Relaxed structures: IrPtGe4

The outermost plane of Ir on both faces of a (110) film of IrPtGe4 was replaced by Co, Ru or Pd. The film has 24 atoms in its cell. They relaxed, at the in-plane lattice that an earlier step gave it.

A (110) film of IrPtGe4, about 8 Å thick, relaxed in PBEsol:
24
Lattice="7.2746 0 0 -2.4243 6.8587 0 0 0 19.3435" pbc="T T F"
Ge 2.39 0.843 6.448
Ge 2.46 6.016 6.448
Ge -0.006 2.536 6.527
Ge 4.856 4.323 6.527
Pt 2.425 3.429 6.617
Ir 0 0 6.669
Pt 3.637 0 8.63
Ge 6.059 0.883 8.601
Ge 3.663 2.576 8.626
Ge 1.187 4.283 8.626
Ge -1.209 5.976 8.601
Ir -1.212 3.429 8.655
Pt 0 0 10.714
Ge 2.422 0.883 10.743
Ge 0.026 2.576 10.717
Ir 2.425 3.429 10.689
Ge 4.824 4.283 10.717
Ge 2.428 5.976 10.743
Ir 3.637 0 12.675
Pt -1.212 3.429 12.727
Ge 3.631 2.536 12.817
Ge 1.219 4.323 12.817
Ge 6.028 0.843 12.896
Ge -1.177 6.016 12.896

A (110) film of IrPtGe4, about 8 Å thick, relaxed in r2SCAN:
24
Lattice="7.2746 0 0 -2.4243 6.8587 0 0 0 19.3435" pbc="T T F"
Ge 2.412 0.824 6.403
Ge 2.439 6.035 6.403
Ge -0.04 2.559 6.491
Ge 4.89 4.3 6.491
Pt 2.425 3.429 6.597
Ir 0 0 6.659
Pt 3.637 0 8.629
Ge 6.06 0.884 8.584
Ge 3.666 2.577 8.607
Ge 1.184 4.282 8.607
Ge -1.21 5.975 8.584
Ir -1.212 3.429 8.676
Pt 0 0 10.714
Ge 0.029 2.577 10.736
Ir 2.425 3.429 10.668
Ge 4.822 4.282 10.736
Ge 2.423 0.884 10.759
Ge 2.427 5.975 10.759
Ir 3.637 0 12.684
Pt -1.212 3.429 12.746
Ge 6.049 0.824 12.941
Ge 3.597 2.559 12.852
Ge 1.253 4.3 12.852
Ge -1.199 6.035 12.941

A (110) film of IrPtGe4, about 8 Å thick, with Co for the outermost Ir, relaxed in PBEsol:
24
Lattice="7.2746 0 0 -2.4243 6.8587 0 0 0 19.4456" pbc="T T F"
Ge 2.27 0.83 6.564
Ge 2.581 6.028 6.564
Ge 0.038 2.401 6.663
Pt 2.425 3.429 6.746
Ge 4.812 4.458 6.663
Co 0 0 6.797
Ge 6.089 0.846 8.613
Ge -1.239 6.013 8.613
Pt 3.637 0 8.683
Ge 3.665 2.566 8.714
Ir -1.212 3.429 8.677
Ge 1.186 4.293 8.714
Ge 0.027 2.566 10.732
Ge 4.823 4.293 10.732
Pt 0 0 10.762
Ge 2.452 0.846 10.833
Ir 2.425 3.429 10.768
Ge 2.398 6.013 10.833
Co 3.637 0 12.649
Pt -1.212 3.429 12.7
Ge 3.675 2.401 12.783
Ge 1.175 4.458 12.783
Ge 5.907 0.83 12.882
Ge -1.057 6.028 12.882

A (110) film of IrPtGe4, about 8 Å thick, with Co for the outermost Ir, relaxed in r2SCAN:
24
Lattice="7.2746 0 0 -2.4243 6.8587 0 0 0 19.4456" pbc="T T F"
Ge 2.278 0.827 6.537
Ge 2.573 6.031 6.537
Ge 0.033 2.401 6.644
Ge 4.817 4.457 6.644
Pt 2.425 3.429 6.741
Co 0 0 6.775
Ge 6.09 0.844 8.59
Ge -1.24 6.015 8.59
Pt 3.637 0 8.691
Ge 3.663 2.566 8.711
Ir -1.212 3.429 8.673
Ge 1.188 4.293 8.711
Ge 0.025 2.566 10.734
Ge 4.825 4.293 10.734
Pt 0 0 10.755
Ir 2.425 3.429 10.772
Ge 2.453 0.844 10.855
Ge 2.397 6.015 10.855
Co 3.637 0 12.671
Pt -1.212 3.429 12.705
Ge 3.671 2.401 12.801
Ge 1.18 4.457 12.801
Ge 5.915 0.827 12.909
Ge -1.065 6.031 12.909

A (110) film of IrPtGe4, about 8 Å thick, with Ru for the outermost Ir, relaxed in PBEsol:
24
Lattice="7.2746 0 0 -2.4243 6.8587 0 0 0 19.4456" pbc="T T F"
Ge 2.403 0.819 6.519
Ge 2.447 6.04 6.519
Ru 0 0 6.61
Ge 0.05 2.481 6.664
Pt 2.425 3.429 6.717
Ge 4.8 4.378 6.664
Ge 6.077 0.839 8.58
Ir -1.212 3.429 8.647
Ge -1.227 6.02 8.58
Pt 3.637 0 8.714
Ge 3.659 2.552 8.722
Ge 1.192 4.307 8.722
Pt 0 0 10.731
Ge 0.021 2.552 10.724
Ge 4.829 4.307 10.724
Ir 2.425 3.429 10.799
Ge 2.44 0.839 10.865
Ge 2.411 6.02 10.865
Pt -1.212 3.429 12.728
Ru 3.637 0 12.836
Ge 3.687 2.481 12.781
Ge 1.163 4.378 12.781
Ge 6.041 0.819 12.926
Ge -1.19 6.04 12.926

A (110) film of IrPtGe4, about 8 Å thick, with Ru for the outermost Ir, relaxed in r2SCAN:
24
Lattice="7.2746 0 0 -2.4243 6.8587 0 0 0 19.4456" pbc="T T F"
Ge 2.437 0.799 6.481
Ge 2.414 6.059 6.481
Ru 0 0 6.574
Ge 0.041 2.486 6.647
Ge 4.809 4.373 6.647
Pt 2.425 3.429 6.705
Ge 6.08 0.831 8.55
Ir -1.212 3.429 8.637
Ge -1.23 6.027 8.55
Pt 3.637 0 8.73
Ge 3.654 2.553 8.716
Ge 1.196 4.306 8.716
Pt 0 0 10.715
Ge 0.017 2.553 10.729
Ge 4.833 4.306 10.729
Ir 2.425 3.429 10.808
Ge 2.443 0.831 10.895
Ge 2.408 6.027 10.895
Pt -1.212 3.429 12.74
Ge 3.679 2.486 12.798
Ge 1.172 4.373 12.798
Ru 3.637 0 12.871
Ge 6.074 0.799 12.964
Ge -1.224 6.059 12.964

A (110) film of IrPtGe4, about 8 Å thick, with Pd for the outermost Ir, relaxed in PBEsol:
24
Lattice="7.2746 0 0 -2.4243 6.8587 0 0 0 19.4456" pbc="T T F"
Ge 2.483 0.825 6.507
Ge -0.051 2.621 6.513
Ge 4.901 4.238 6.513
Ge 2.367 6.034 6.507
Pd 0 0 6.589
Pt 2.425 3.429 6.721
Ge 6.061 0.886 8.599
Ge -1.21 5.973 8.599
Ge 3.673 2.572 8.7
Ir -1.212 3.429 8.724
Ge 1.178 4.286 8.7
Pt 3.637 0 8.755
Pt 0 0 10.691
Ge 0.035 2.572 10.746
Ir 2.425 3.429 10.722
Ge 4.815 4.286 10.746
Ge 2.423 0.886 10.847
Ge 2.427 5.973 10.847
Pt -1.212 3.429 12.725
Pd 3.637 0 12.857
Ge 6.121 0.825 12.939
Ge 3.587 2.621 12.933
Ge 1.264 4.238 12.933
Ge -1.27 6.034 12.939

A (110) film of IrPtGe4, about 8 Å thick, with Pd for the outermost Ir, relaxed in r2SCAN:
24
Lattice="7.2746 0 0 -2.4243 6.8587 0 0 0 19.4456" pbc="T T F"
Ge 2.515 0.805 6.48
Ge -0.084 2.648 6.48
Ge 4.934 4.21 6.48
Ge 2.335 6.053 6.48
Pd 0 0 6.555
Pt 2.425 3.429 6.697
Ge 6.066 0.884 8.578
Ge -1.216 5.975 8.578
Ge 3.666 2.58 8.689
Ir -1.212 3.429 8.728
Ge 1.184 4.279 8.689
Pt 3.637 0 8.762
Pt 0 0 10.684
Ir 2.425 3.429 10.717
Ge 0.029 2.58 10.757
Ge 4.821 4.279 10.757
Ge 2.429 0.884 10.868
Ge 2.421 5.975 10.868
Pt -1.212 3.429 12.749
Pd 3.637 0 12.89
Ge 6.152 0.805 12.966
Ge 3.553 2.648 12.965
Ge 1.297 4.21 12.965
Ge -1.302 6.053 12.966
